MgCrO4 (I41/amd)

This crystal was built from CaCrO4 (I41/amd) by replacing Ca by Mg.

VASP relaxed the cell in PBEsol, with PBE PAW potentials (O, Mg, Cr_pv), a 520 eV cutoff, Gaussian smearing of 0.02 eV. That geometry also served for the hybrid HSE06 (VASP) and LAK (VASP). A copy was also relaxed with the machine-learned potential MACE-MPA-0.

Computing times, on virtual CPUs of a shared server
Method | k-points | One run
PBEsol (VASP) | 5×5×5 | 3.1 min on 1 CPU
LAK (VASP) | 5×5×5 | 4.4 min on 1 CPU
HSE06 (VASP) | 3×3×3 | 22 min on 4 CPUs
MACE-MPA-0 | n/a | under 1 s on 1 CPU
One run is the wall time to compute the 12-atom cell from scratch, at fixed geometry with those k-points, plus any analysis of its bands, orbitals and charges, which differs between methods.

The properties listed below are for a state with no moment on Cr.

The crystal is tetragonal, I41/amd (No. 141, origin choice 1), with a = 6.641 Å, c = 6.088 Å. Its sites are O 16h (0.303, 0, 0.087); Mg 4a (0, 0, 0); Cr 4b (0, 0, 1/2). Mg has 8 O at 2.08 to 2.43 Å; Cr has 4 O at 1.65 Å.

Band gap (eV): PBEsol gives 1.97, HSE06 gives 3.29, LAK gives 2.25
Formation energy (eV/atom): PBEsol gives −2.147
Volume per atom (Å³): PBEsol gives 11.19, MACE-MPA-0 gives 12.00
Mean static permittivity: PBEsol gives 22.6
Harmonic-mean electron mass (m_e): PBEsol gives 1.452, LAK gives 1.563
Harmonic-mean hole mass (m_e): PBEsol gives 3.55, LAK gives 3.34
Mean electronic permittivity: PBEsol gives 4.19
Highest TO phonon at Γ (cm⁻¹): PBEsol gives 964, MACE-MPA-0 gives 894

In PBEsol the gap is direct; the valence edge is mainly O p; the conduction edge is mainly Cr d.

At 0 K, PBEsol finds it unstable against strain, though PBEsol in the program Quantum ESPRESSO finds no imaginary vibration at the zone centre.